Relaxed structures: Li2TaSbO6

One point defect at a time was put into Li2TaSbO6: Li vacancy (site 1 of 2); O vacancy (site 2 of 2); Sb vacancy. The perfect cell has 40 atoms. Its lattice was held, and the atoms relaxed.

A neutral Li vacancy (site 1 of 2) in Li2TaSbO6 (R3), 40-atom cell, spin-polarized, relaxed in LDA (VASP):
{"group": "R3", "cell": {"a": 10.167, "c": 13.611}, "sites": [["Li", "3a", 0, 0, 0.2231], ["Li", "9b", 0.1672, 0.3352, 0.0556], ["Li", "9b", 0.1674, 0.338, 0.5502], ["O", "9b", 0.0189, 0.6693, 0.428], ["O", "9b", 0.0198, 0.3499, 0.9295], ["O", "9b", 0.0209, 0.171, 0.4273], ["O", "9b", 0.0218, 0.849, 0.9291], ["O", "9b", 0.1443, 0.4678, 0.4321], ["O", "9b", 0.1527, 0.6725, 0.9309], ["O", "9b", 0.1592, 0.0125, 0.096], ["O", "9b", 0.1638, 0.1519, 0.591], ["Sb", "3a", 0, 0, 0.5061], ["Sb", "9b", 0.1677, 0.336, 0.8395], ["Ta", "3a", 0, 0, 0.0037], ["Ta", "9b", 0.1682, 0.8277, 0.337]]}

A neutral O vacancy (site 2 of 2) in Li2TaSbO6 (R3), 40-atom cell, relaxed in LDA (VASP):
39
Lattice="-5.0835 -2.935 4.5369 0 -5.8699 -4.5369 5.0835 -2.935 4.5369" pbc="T T T"
O 0.907 -7.538 -1.291
O 0.943 -4.297 -1.255
O -1.87 -5.807 -1.237
Li 0.03 -5.924 -0.921
O 1.613 -5.749 0.946
O -3.415 -8.996 0.978
O 1.672 -9.001 1.022
O -0.693 -7.372 0.956
O 4.436 -7.292 0.98
O -3.492 -5.729 0.964
O 1.855 -2.904 1.014
O -0.946 -1.314 1.02
Li 2.526 -7.324 1.325
Li -2.508 -7.356 1.601
Li 0.077 -2.765 1.749
Sb -0.209 -5.593 1.961
Sb -2.512 -1.484 2.239
O 0.906 -10.452 3.247
O -1.873 -8.756 3.229
O 0.845 -7.114 3.164
O -1.508 -2.875 3.18
O -1.693 -6.065 3.271
O 3.483 -6.078 3.329
O -4.397 -4.355 3.256
O 0.713 -4.37 3.314
O 3.541 -2.816 3.276
Li -0.063 -8.82 3.688
Li -2.537 -4.424 3.814
Li 2.555 -4.399 3.772
Ta 2.277 -7.292 4.287
Ta -2.522 -7.331 4.502
Ta 0.023 -2.981 4.526
Ta -5.054 -2.942 4.497
O -0.873 -7.523 5.541
O 1.931 -5.858 5.531
O -0.968 -4.325 5.526
Li 0.021 -5.889 6.118
Sb 0.027 -8.817 6.756
Sb -2.52 -4.42 6.76

A neutral Sb vacancy in Li2TaSbO6 (R3), 40-atom cell, spin-polarized, relaxed in LDA (VASP):
{"group": "R3", "cell": {"a": 10.167, "c": 13.611}, "sites": [["Li", "3a", 0, 0, 0.2153], ["Li", "3a", 0, 0, 0.6789], ["Li", "9b", 0.0091, 0.508, 0.7253], ["Li", "9b", 0.0175, 0.5128, 0.2144], ["O", "9b", 0.0023, 0.3185, 0.2558], ["O", "9b", 0.0179, 0.6754, 0.4353], ["O", "9b", 0.0179, 0.2222, 0.4392], ["O", "9b", 0.0231, 0.8479, 0.93], ["O", "9b", 0.1521, 0.4838, 0.4258], ["O", "9b", 0.159, 0.0174, 0.0955], ["O", "9b", 0.1613, 0.6791, 0.9351], ["O", "9b", 0.1637, 0.151, 0.6025], ["Sb", "9b", 0.1664, 0.3343, 0.8383], ["Ta", "3a", 0, 0, 0.0013], ["Ta", "9b", 0.1599, 0.8219, 0.3342]]}
